Relaxed structures: Cd2HgSeTe2

Biaxial strain was applied to Cd2HgSeTe2 in the (0001) plane. Positive strain is tensile. Indices refer to the conventional cell of the ordered crystal (P3m1). The atoms and the rest of the lattice relaxed, so that the only stress is the imposed one.

Cd2HgSeTe2 (P3m1), -0.75% biaxial strain in the (0001) plane, relaxed in r2SCAN (VASP):
{"group": "P3m1", "cell": {"a": 4.527, "c": 11.185}, "sites": [["Cd", "1b", "1/3", "2/3", 0.68], ["Cd", "1c", "2/3", "1/3", 0.3348], ["Hg", "1a", 0, 0, 0.9883], ["Se", "1b", "1/3", "2/3", 0.9168], ["Te", "1a", 0, 0, 0.2426], ["Te", "1c", "2/3", "1/3", 0.5875]]}

Cd2HgSeTe2 (P3m1), -0.75% biaxial strain in the (0001) plane, relaxed in PBEsol (VASP):
{"group": "P3m1", "cell": {"a": 4.479, "c": 11.1}, "sites": [["Cd", "1b", "1/3", "2/3", 0.68], ["Cd", "1c", "2/3", "1/3", 0.3352], ["Hg", "1a", 0, 0, 0.9884], ["Se", "1b", "1/3", "2/3", 0.9168], ["Te", "1a", 0, 0, 0.2425], ["Te", "1c", "2/3", "1/3", 0.5872]]}

Cd2HgSeTe2 (P3m1), +0.75% biaxial strain in the (0001) plane, relaxed in r2SCAN (VASP):
{"group": "P3m1", "cell": {"a": 4.596, "c": 11.026}, "sites": [["Cd", "1b", "1/3", "2/3", 0.6779], ["Cd", "1c", "2/3", "1/3", 0.3327], ["Hg", "1a", 0, 0, 0.9867], ["Se", "1b", "1/3", "2/3", 0.9185], ["Te", "1a", 0, 0, 0.2447], ["Te", "1c", "2/3", "1/3", 0.5894]]}

Cd2HgSeTe2 (P3m1), +0.75% biaxial strain in the (0001) plane, relaxed in PBEsol (VASP):
{"group": "P3m1", "cell": {"a": 4.546, "c": 10.955}, "sites": [["Cd", "1b", "1/3", "2/3", 0.6781], ["Cd", "1c", "2/3", "1/3", 0.3332], ["Hg", "1a", 0, 0, 0.9865], ["Se", "1b", "1/3", "2/3", 0.9184], ["Te", "1a", 0, 0, 0.2445], ["Te", "1c", "2/3", "1/3", 0.5892]]}

Cd2HgSeTe2 (P3m1), +1.5% biaxial strain in the (0001) plane, relaxed in r2SCAN (VASP):
{"group": "P3m1", "cell": {"a": 4.63, "c": 10.959}, "sites": [["Cd", "1b", "1/3", "2/3", 0.677], ["Cd", "1c", "2/3", "1/3", 0.3318], ["Hg", "1a", 0, 0, 0.9858], ["Se", "1b", "1/3", "2/3", 0.9193], ["Te", "1a", 0, 0, 0.2456], ["Te", "1c", "2/3", "1/3", 0.5904]]}

Cd2HgSeTe2 (P3m1), +1.5% biaxial strain in the (0001) plane, relaxed in PBEsol (VASP):
{"group": "P3m1", "cell": {"a": 4.58, "c": 10.871}, "sites": [["Cd", "1b", "1/3", "2/3", 0.6769], ["Cd", "1c", "2/3", "1/3", 0.3321], ["Hg", "1a", 0, 0, 0.9857], ["Se", "1b", "1/3", "2/3", 0.9193], ["Te", "1a", 0, 0, 0.2457], ["Te", "1c", "2/3", "1/3", 0.5903]]}

Cd2HgSeTe2 (P3m1), +1.5% biaxial strain in the (0001) plane, other dimensions held, relaxed in r2SCAN (VASP):
{"group": "P3m1", "cell": {"a": 4.63, "c": 11.099}, "sites": [["Cd", "1b", "1/3", "2/3", 0.6778], ["Cd", "1c", "2/3", "1/3", 0.3327], ["Hg", "1a", 0, 0, 0.9872], ["Se", "1b", "1/3", "2/3", 0.9181], ["Te", "1a", 0, 0, 0.2449], ["Te", "1c", "2/3", "1/3", 0.5894]]}

Cd2HgSeTe2 (P3m1), +1.5% biaxial strain in the (0001) plane, other dimensions held, relaxed in PBEsol (VASP):
{"group": "P3m1", "cell": {"a": 4.58, "c": 11.03}, "sites": [["Cd", "1b", "1/3", "2/3", 0.6779], ["Cd", "1c", "2/3", "1/3", 0.3332], ["Hg", "1a", 0, 0, 0.9869], ["Se", "1b", "1/3", "2/3", 0.918], ["Te", "1a", 0, 0, 0.2447], ["Te", "1c", "2/3", "1/3", 0.5892]]}
